Relaxed structures: CuIn2AsSe2

In CuIn2AsSe2, one Se atom in 10 was replaced by Br or Sb. All runs used one cell of 30 atoms, in which the atoms and the lattice relaxed.

CuIn2AsSe2 (I-4m2), relaxed in SOGGA (VASP):
{"group": "I-4m2", "cell": {"a": 4.17, "c": 17.371}, "sites": [["As", "2d", 0, 0.5, 0.75], ["Cu", "2a", 0, 0, 0], ["In", "4e", 0, 0, 0.3396], ["Se", "4f", 0, 0.5, 0.0686]]}

Br substituting for Se in CuIn2AsSe2 (I-4m2), 1 in 10, relaxed in r2SCAN (our DFT code):
30
Lattice="-4.2476 -8.5292 0 8.4961 -4.2651 0 -2.1243 6.3971 8.7894" pbc="T T T"
Cu 4.263 -8.552 0.016
Cu -0.015 -4.242 0.016
Cu 0 0 0.047
Se 4.259 -10.669 1.222
Se 4.243 -6.454 1.244
Se 0.006 -6.34 1.244
Se -0.01 -2.125 1.222
Br 4.248 -2.133 1.395
In -2.118 -6.386 2.82
In 2.124 -6.397 2.821
In -2.129 -2.143 2.82
In 1.955 -2.136 2.959
In 6.541 -2.129 2.959
As 2.123 -8.498 4.422
As -2.124 -4.265 4.387
As 2.125 -4.296 4.422
As -2.126 -0.033 4.411
As 2.126 0.033 4.411
In -0.02 -4.282 5.968
In -4.227 -4.247 5.968
In 4.25 -4.244 5.983
In 0 0 5.98
In 4.246 -0.021 5.983
Se 0.03 -2.145 7.548
Se -0.03 2.145 7.548
Se -4.274 -2.12 7.557
Se 4.248 -2.133 7.571
Se 4.274 2.12 7.557
Cu -2.118 -1.746 8.471
Cu 2.118 1.746 8.471

Br substituting for Se in CuIn2AsSe2 (I-4m2), 1 in 10, relaxed in PBEsol (our DFT code):
30
Lattice="-4.224 -8.4644 0 8.45 -4.2331 0 -2.113 6.3488 8.7194" pbc="T T T"
Cu 4.237 -8.482 0.012
Cu -0.012 -4.215 0.012
Cu 0 0 0.036
Se 4.242 -10.587 1.181
Se 4.219 -6.396 1.205
Se 0.007 -6.302 1.205
Se -0.016 -2.111 1.181
Br 4.225 -2.117 1.306
In -2.104 -6.337 2.787
In 2.113 -6.349 2.787
In -2.12 -2.127 2.787
In 1.951 -2.12 2.911
In 6.499 -2.114 2.911
As 2.103 -8.435 4.384
As 2.122 -4.263 4.384
As -2.112 -4.232 4.353
As -2.114 -0.032 4.376
As 2.114 0.032 4.376
In -4.21 -4.22 5.922
In -0.014 -4.245 5.922
In 4.233 -4.214 5.948
In 0 0 5.943
In 4.217 -0.019 5.948
Se -4.25 -2.111 7.524
Se 0.029 -2.132 7.518
Se 4.225 -2.117 7.543
Se -0.029 2.132 7.518
Se 4.25 2.111 7.524
Cu -2.108 -1.821 8.464
Cu 2.108 1.821 8.464

Br substituting for Se in CuIn2AsSe2 (I-4m2), 1 in 10, relaxed in SOGGA (VASP):
30
Lattice="-4.2156 -8.4272 0 8.4332 -4.2146 0 -2.1088 6.3209 8.6691" pbc="T T T"
Cu 4.231 -8.437 0.012
Cu -0.013 -4.205 0.012
Cu 0 0 0.026
Se 4.25 -10.538 1.167
Se 4.206 -6.355 1.194
Se 0.012 -6.287 1.194
Se -0.033 -2.103 1.167
Br 4.217 -2.107 1.267
In -2.092 -6.313 2.772
In 2.109 -6.321 2.772
In -2.124 -2.115 2.772
In 1.941 -2.107 2.876
In 6.492 -2.108 2.876
As -2.108 -4.214 4.328
As 2.096 -8.404 4.355
As 2.122 -4.238 4.355
As -2.108 -0.028 4.354
As 2.108 0.028 4.354
In -4.206 -4.204 5.883
In -0.009 -4.224 5.883
In 4.225 -4.198 5.916
In 0 0 5.918
In 4.208 -0.017 5.916
Se -4.239 -2.108 7.485
Se 0.03 -2.128 7.484
Se 4.217 -2.107 7.505
Se -0.03 2.128 7.484
Se 4.239 2.108 7.485
Cu -2.104 -1.863 8.447
Cu 2.104 1.863 8.447

Br substituting for Se in CuIn2AsSe2 (I-4m2), 1 in 10, relaxed in r2SCAN+SOC (our DFT code):
30
Lattice="-4.2467 -8.5264 0 8.4945 -4.2638 0 -2.1239 6.3951 8.7887" pbc="T T T"
Cu 4.263 -8.549 0.016
Cu -0.015 -4.241 0.016
Cu 0 0 0.047
Se 4.259 -10.666 1.223
Se 4.242 -6.452 1.244
Se 0.006 -6.339 1.244
Se -0.011 -2.125 1.223
Br 4.247 -2.132 1.394
In -2.117 -6.384 2.821
In 2.124 -6.395 2.821
In -2.129 -2.142 2.821
In 1.955 -2.135 2.959
In 6.54 -2.128 2.959
As 2.123 -8.496 4.421
As -2.123 -4.263 4.387
As 2.125 -4.295 4.421
As -2.126 -0.032 4.411
As 2.126 0.032 4.411
In -0.02 -4.28 5.967
In -4.226 -4.246 5.967
In 4.249 -4.242 5.982
In 0 0 5.979
In 4.245 -0.022 5.982
Se 0.03 -2.144 7.547
Se -0.03 2.144 7.547
Se -4.273 -2.119 7.555
Se 4.247 -2.132 7.57
Se 4.273 2.119 7.555
Cu -2.118 -1.748 8.472
Cu 2.118 1.748 8.472

Sb substituting for Se in CuIn2AsSe2 (I-4m2), 1 in 10, relaxed in r2SCAN (our DFT code):
30
Lattice="-4.2453 -8.3992 0 8.4798 -4.1942 0 -2.1173 6.2967 8.848" pbc="T T T"
Cu 4.256 -8.419 0.025
Cu -0.021 -4.174 0.025
Cu 0 0 0.028
Sb 4.24 -2.097 1.053
Se 4.304 -10.502 1.294
Se 0.02 -6.265 1.295
Se 4.215 -6.328 1.295
Se -0.07 -2.091 1.294
In 2.116 -2.097 2.82
In 6.364 -2.097 2.82
In -2.097 -6.311 2.894
In 2.117 -6.297 2.913
In -2.149 -2.088 2.894
As 2.157 -8.421 4.449
As 2.077 -4.173 4.449
As -2.121 0.018 4.449
As 2.121 -0.018 4.449
As -2.123 -4.2 4.461
In -4.234 -4.188 6.022
In -0.012 -4.211 6.022
In 4.215 -4.163 5.964
In 0 0 5.973
In 4.265 -0.031 5.964
Se -4.269 -2.056 7.591
Se 0.042 -2.08 7.6
Se 4.24 -2.097 7.61
Se -0.042 2.08 7.6
Se 4.269 2.056 7.591
Cu -2.117 -1.939 8.727
Cu 2.117 1.939 8.727

Sb substituting for Se in CuIn2AsSe2 (I-4m2), 1 in 10, relaxed in PBEsol (our DFT code):
30
Lattice="-4.2229 -8.3599 0 8.4298 -4.1718 0 -2.1034 6.2659 8.7778" pbc="T T T"
Cu 4.226 -8.383 0.022
Cu -0.019 -4.149 0.022
Cu 0 0 0.024
Sb 4.215 -2.086 1.008
Se 4.277 -10.454 1.255
Se 4.186 -6.306 1.259
Se 0.021 -6.225 1.259
Se -0.07 -2.077 1.255
In 2.104 -2.088 2.782
In 6.326 -2.084 2.782
In -2.083 -6.284 2.862
In 2.103 -6.266 2.886
In -2.14 -2.076 2.862
As 2.143 -8.385 4.414
As -2.111 -4.18 4.423
As 2.064 -4.147 4.414
As -2.111 0.023 4.412
As 2.111 -0.023 4.412
In 4.189 -4.139 5.929
In 0 0 5.936
In 4.24 -0.032 5.929
In -4.208 -4.169 5.986
In -0.015 -4.191 5.986
Se 0.039 -2.071 7.571
Se 4.215 -2.086 7.585
Se -4.244 -2.047 7.563
Se 4.244 2.047 7.563
Se -0.039 2.071 7.571
Cu -2.106 -1.911 8.652
Cu 2.106 1.911 8.652

Sb substituting for Se in CuIn2AsSe2 (I-4m2), 1 in 10, relaxed in SOGGA (VASP):
30
Lattice="-4.2123 -8.3354 0 8.4066 -4.1585 0 -2.0971 6.2469 8.7379" pbc="T T T"
Cu 4.214 -8.358 0.023
Cu -0.019 -4.136 0.023
Cu 0 0 0.024
Sb 4.203 -2.079 0.988
Se 4.266 -10.424 1.247
Se -0.072 -2.07 1.247
Se 4.173 -6.289 1.253
Se 0.021 -6.205 1.253
In -2.077 -6.266 2.85
In -2.136 -2.069 2.85
In 2.099 -2.082 2.762
In 6.308 -2.077 2.762
In 2.097 -6.247 2.876
As 2.139 -8.363 4.395
As -2.106 -4.168 4.404
As 2.055 -4.131 4.395
As -2.106 0.026 4.392
As 2.106 -0.026 4.392
In 4.175 -4.124 5.903
In 0 0 5.91
In 4.231 -0.035 5.903
In -4.195 -4.157 5.965
In -0.018 -4.178 5.965
Se 0.04 -2.064 7.542
Se -4.234 -2.039 7.532
Se 4.234 2.039 7.532
Se -0.04 2.064 7.542
Se 4.203 -2.079 7.556
Cu -2.1 -1.898 8.608
Cu 2.1 1.898 8.608

Sb substituting for Se in CuIn2AsSe2 (I-4m2), 1 in 10, relaxed in r2SCAN+SOC (our DFT code):
30
Lattice="-4.2438 -8.401 0 8.4771 -4.1952 0 -2.1167 6.2981 8.8456" pbc="T T T"
Cu 4.254 -8.422 0.023
Cu -0.021 -4.174 0.023
Cu 0 0 0.027
Sb 4.239 -2.098 1.058
Se 4.302 -10.505 1.292
Se 0.019 -6.266 1.293
Se 4.214 -6.331 1.293
Se -0.069 -2.091 1.292
In 2.113 -2.098 2.822
In 6.364 -2.097 2.822
In -2.096 -6.312 2.893
In 2.117 -6.298 2.911
In -2.148 -2.089 2.893
As 2.157 -8.422 4.448
As 2.077 -4.175 4.448
As -2.12 0.018 4.447
As 2.12 -0.018 4.447
As -2.122 -4.2 4.458
In -4.232 -4.189 6.021
In -0.012 -4.212 6.021
In 4.214 -4.165 5.963
In 0 0 5.972
In 4.263 -0.03 5.963
Se -4.267 -2.057 7.589
Se 0.041 -2.081 7.597
Se 4.239 -2.098 7.607
Se -0.041 2.081 7.597
Se 4.267 2.057 7.589
Cu -2.115 -1.94 8.727
Cu 2.115 1.94 8.727

Sb substituting for Se in CuIn2AsSe2 (I-4m2), 1 in 10, relaxed in HSE06 (our DFT code):
30
Lattice="-4.2492 -8.3937 0 8.4919 -4.1936 0 -2.1214 6.2936 8.8978" pbc="T T T"
Cu 4.271 -8.396 0.034
Cu -0.028 -4.192 0.034
Cu 0 0 0.055
Sb 4.246 -2.097 1.068
Se 4.307 -10.486 1.342
Se -0.064 -2.101 1.342
Se 0.016 -6.288 1.354
Se 4.226 -6.299 1.354
In 2.128 -2.097 2.844
In 6.364 -2.097 2.844
In -2.11 -6.309 2.925
In 2.121 -6.294 2.947
In -2.139 -2.085 2.925
As 2.16 -8.419 4.474
As -2.125 -4.197 4.487
As 2.083 -4.169 4.474
As -2.123 0.021 4.475
As 2.123 -0.021 4.475
In -4.239 -4.188 6.042
In -0.01 -4.206 6.042
In 4.222 -4.167 5.987
In 0 0 5.996
In 4.27 -0.027 5.987
Se -4.279 -2.061 7.597
Se 0.045 -2.081 7.606
Se 4.246 -2.097 7.611
Se -0.045 2.081 7.606
Se 4.279 2.061 7.597
Cu -2.119 -1.914 8.744
Cu 2.119 1.914 8.744
